Relaxed structures: SnSi3C

One point defect at a time was put into SnSi3C: Si vacancy (site 4 of 6); Sn vacancy (4-fold site). The perfect cell has 30 atoms. Its lattice was held, and the atoms relaxed.

SnSi3C (Cm), relaxed in r2SCAN (our DFT code):
{"group": "Cm", "cell": {"a": 6.434, "b": 3.715, "c": 15.676, "beta": 97.86}, "sites": [["C", "2a", 0.2032, 0.5, 0.1099], ["C", "2a", 0.3541, 0.5, 0.562], ["Si", "2a", 0.0473, 0, 0.1419], ["Si", "2a", 0.0978, 0, 0.2933], ["Si", "2a", 0.2468, 0, 0.7399], ["Si", "2a", 0.2962, 0, 0.889], ["Si", "2a", 0.3948, 0.5, 0.6838], ["Si", "2a", 0.449, 0, 0.347], ["Sn", "2a", 0.0051, 0.5, 0.5152], ["Sn", "2a", 0.1558, 0.5, 0.9679]]}

SnSi3C (Cm), relaxed in PBEsol (our DFT code):
{"group": "Cm", "cell": {"a": 6.375, "b": 3.681, "c": 15.718, "beta": 97.77}, "sites": [["C", "2a", 0.146, 0, 0.4386], ["C", "2a", 0.2959, 0, 0.8882], ["Si", "2a", 0.0508, 0.5, 0.6525], ["Si", "2a", 0.1058, 0, 0.3176], ["Si", "2a", 0.2047, 0.5, 0.1125], ["Si", "2a", 0.2534, 0.5, 0.2604], ["Si", "2a", 0.4024, 0.5, 0.7073], ["Si", "2a", 0.4523, 0.5, 0.8577], ["Sn", "2a", 0.3437, 0, 0.0296], ["Sn", "2a", 0.495, 0, 0.4855]]}

SnSi3C (Cm), relaxed in LDA (CP2K):
{"group": "Cm", "cell": {"a": 6.322, "b": 3.65, "c": 15.505, "beta": 97.81}, "sites": [["C", "2a", 0.146, 0, 0.4386], ["C", "2a", 0.2967, 0, 0.8901], ["Si", "2a", 0.0506, 0.5, 0.6519], ["Si", "2a", 0.1055, 0, 0.3168], ["Si", "2a", 0.204, 0.5, 0.111], ["Si", "2a", 0.2532, 0.5, 0.2599], ["Si", "2a", 0.4023, 0.5, 0.7068], ["Si", "2a", 0.4525, 0.5, 0.8578], ["Sn", "2a", 0.3442, 0, 0.0317], ["Sn", "2a", 0.4949, 0, 0.4854]]}

A neutral Si vacancy (site 4 of 6) in SnSi3C (Cm), 30-atom cell, relaxed in r2SCAN (our DFT code):
29
Lattice="-5.5718 3.2169 0 -5.5718 -3.2169 0 1.8573 1.0723 15.5282" pbc="T T T"
Sn -5.255 -1.256 0.511
Sn -2.176 -1.256 0.51
Sn -9.287 -0.706 0.511
Si -5.573 1.072 1.618
Si -1.858 1.071 1.618
Si -3.712 -2.143 3.745
Si -5.574 1.074 3.956
Si -1.857 1.07 3.956
Si -3.718 -0.07 4.794
Si -7.491 0.032 4.794
Si 0.066 0.038 4.793
C -7.427 -0.007 6.7
C -3.72 0.006 6.7
C 0.002 0.001 6.699
Sn -5.569 -1.074 7.433
Sn -1.86 -1.074 7.398
Sn -3.715 2.148 7.433
Si -1.858 -1.073 10.027
Si -5.57 -1.073 10.08
Si -3.714 2.147 10.08
Si -3.704 -2.138 10.909
Si -5.581 1.078 10.905
Si -1.857 1.061 10.905
Si -3.441 -1.987 13.245
Si -1.858 0.76 13.244
Si -5.842 1.228 13.244
C -3.502 -0.122 13.81
C -0.216 -0.124 13.81
C -7.428 0.245 13.81

A neutral Si vacancy (site 4 of 6) in SnSi3C (Cm), 30-atom cell, relaxed in PBEsol (our DFT code):
29
Lattice="-5.5212 3.1877 0 -5.5212 -3.1877 0 1.8404 1.0626 15.5733" pbc="T T T"
Sn -5.224 -1.236 0.48
Sn -2.138 -1.234 0.481
Sn -9.203 -0.718 0.48
Si -5.521 1.061 1.66
Si -1.842 1.064 1.66
Si -3.682 -2.126 3.668
Si -5.521 1.062 3.986
Si -1.841 1.063 3.986
Si -3.68 -0.099 4.826
Si 0.084 0.049 4.826
Si -7.447 0.051 4.826
C -7.366 0.003 6.725
C -3.68 -0.005 6.725
C 0.003 0.002 6.724
Sn -5.522 -1.062 7.452
Sn -1.839 -1.062 7.458
Sn -3.681 2.124 7.452
Si -5.522 -1.062 10.074
Si -1.84 -1.062 10.091
Si -3.681 2.124 10.074
Si -3.686 -2.128 10.945
Si -5.515 1.059 10.947
Si -1.84 1.069 10.947
Si -3.679 -2.124 13.306
Si -5.523 1.064 13.307
Si -1.84 1.061 13.307
C -7.361 0.021 13.817
C -3.663 -0.01 13.817
C -0.017 -0.01 13.817

A neutral Si vacancy (site 4 of 6) in SnSi3C (Cm), 30-atom cell, relaxed in LDA (CP2K):
29
Lattice="-5.475 3.161 0 -5.475 -3.161 0 1.825 1.0537 15.3611" pbc="T T T"
Sn -5.18 -1.226 0.487
Sn -2.119 -1.224 0.487
Sn -9.127 -0.712 0.487
Si -5.474 1.052 1.624
Si -1.826 1.055 1.624
Si -3.651 -2.108 3.62
Si -5.475 1.053 3.928
Si -1.825 1.054 3.928
Si -3.649 -0.095 4.755
Si -7.382 0.048 4.755
Si 0.081 0.046 4.755
C -7.304 0.003 6.637
C -3.649 -0.005 6.637
C 0.003 0.002 6.637
Sn -5.476 -1.053 7.351
Sn -1.824 -1.053 7.357
Sn -3.65 2.106 7.351
Si -5.475 -1.053 9.928
Si -1.824 -1.053 9.945
Si -3.65 2.107 9.928
Si -3.656 -2.111 10.787
Si -5.469 1.05 10.789
Si -1.825 1.061 10.789
Si -3.646 -2.105 13.124
Si -1.825 1.05 13.125
Si -5.478 1.056 13.125
C -7.3 0.025 13.646
C -3.628 -0.013 13.646
C -0.021 -0.012 13.646

A neutral Sn vacancy (4-fold site) in SnSi3C (Cm), 30-atom cell, relaxed in r2SCAN (our DFT code):
29
Lattice="-5.5718 3.2169 0 -5.5718 -3.2169 0 1.8573 1.0723 15.5282" pbc="T T T"
Sn -1.864 -1.065 0.582
Sn -3.711 2.135 0.582
Si -6.868 -1.821 1.67
Si -4.261 -1.843 1.667
Si -5.584 0.448 1.667
Si -3.737 -2.132 3.969
Si -5.572 1.046 3.969
Si -1.828 1.089 3.97
Si -7.426 0.001 4.894
Si -3.713 0.001 4.885
Si 0.002 0.002 4.894
C -7.447 0.011 6.789
C -3.694 0.012 6.78
C -5.571 3.196 6.789
Sn -5.569 -1.07 7.513
Sn -1.858 -1.071 7.544
Sn -3.713 2.143 7.544
Si -5.568 -1.07 10.155
Si -1.864 -1.07 10.17
Si -3.716 2.138 10.17
Si -9.29 1.068 11.008
Si -5.577 1.072 11.008
Si -1.852 1.075 11.008
Si -3.727 -2.011 13.379
Si -5.462 0.995 13.379
Si -1.96 1.013 13.38
C -3.715 0 13.637
C -7.423 -0.016 13.904
C -0.01 0.013 13.904

A neutral Sn vacancy (4-fold site) in SnSi3C (Cm), 30-atom cell, relaxed in PBEsol (our DFT code):
29
Lattice="-5.5212 3.1877 0 -5.5212 -3.1877 0 1.8404 1.0626 15.5733" pbc="T T T"
Sn -1.842 -1.061 0.583
Sn -3.68 2.122 0.583
Si -6.803 -1.803 1.654
Si -4.233 -1.81 1.654
Si -5.524 0.426 1.654
Si -3.698 -2.116 3.953
Si -5.522 1.043 3.953
Si -1.82 1.074 3.953
Si -7.357 -0.002 4.913
Si -3.684 -0.002 4.907
Si 0.001 0.004 4.913
C -7.378 0.01 6.807
C -3.664 0.01 6.799
C -5.521 3.169 6.807
Sn -5.519 -1.061 7.538
Sn -1.842 -1.061 7.568
Sn -3.681 2.123 7.568
Si -5.516 -1.06 10.177
Si -1.848 -1.059 10.193
Si -3.682 2.117 10.193
Si -9.205 1.057 11.062
Si -5.528 1.062 11.062
Si -1.833 1.067 11.062
Si -3.685 -2.016 13.437
Si -5.428 1.004 13.437
Si -1.93 1.011 13.438
C -3.679 0.001 13.699
C -7.36 -0.005 13.943
C -0.003 0.004 13.943

A neutral Sn vacancy (4-fold site) in SnSi3C (Cm), 30-atom cell, relaxed in LDA (CP2K):
29
Lattice="-5.475 3.161 0 -5.475 -3.161 0 1.825 1.0537 15.3611" pbc="T T T"
Sn -1.83 -1.049 0.589
Sn -3.648 2.101 0.589
Si -6.756 -1.793 1.615
Si -4.183 -1.809 1.614
Si -5.483 0.442 1.614
Si -3.666 -2.099 3.898
Si -5.476 1.035 3.898
Si -1.803 1.066 3.897
Si -7.295 -0.001 4.842
Si -3.652 -0.001 4.834
Si 0.001 0.005 4.842
C -7.316 0.01 6.719
C -3.633 0.01 6.71
C -5.474 3.142 6.719
Sn -5.472 -1.052 7.437
Sn -1.826 -1.052 7.464
Sn -3.649 2.105 7.464
Si -5.47 -1.051 10.033
Si -1.832 -1.051 10.046
Si -3.651 2.1 10.046
Si -9.128 1.048 10.905
Si -5.481 1.054 10.905
Si -1.819 1.057 10.905
Si -3.657 -2.004 13.26
Si -5.389 0.996 13.26
Si -1.908 1.006 13.26
C -3.649 0 13.526
C -7.297 -0.009 13.773
C -0.006 0.007 13.773
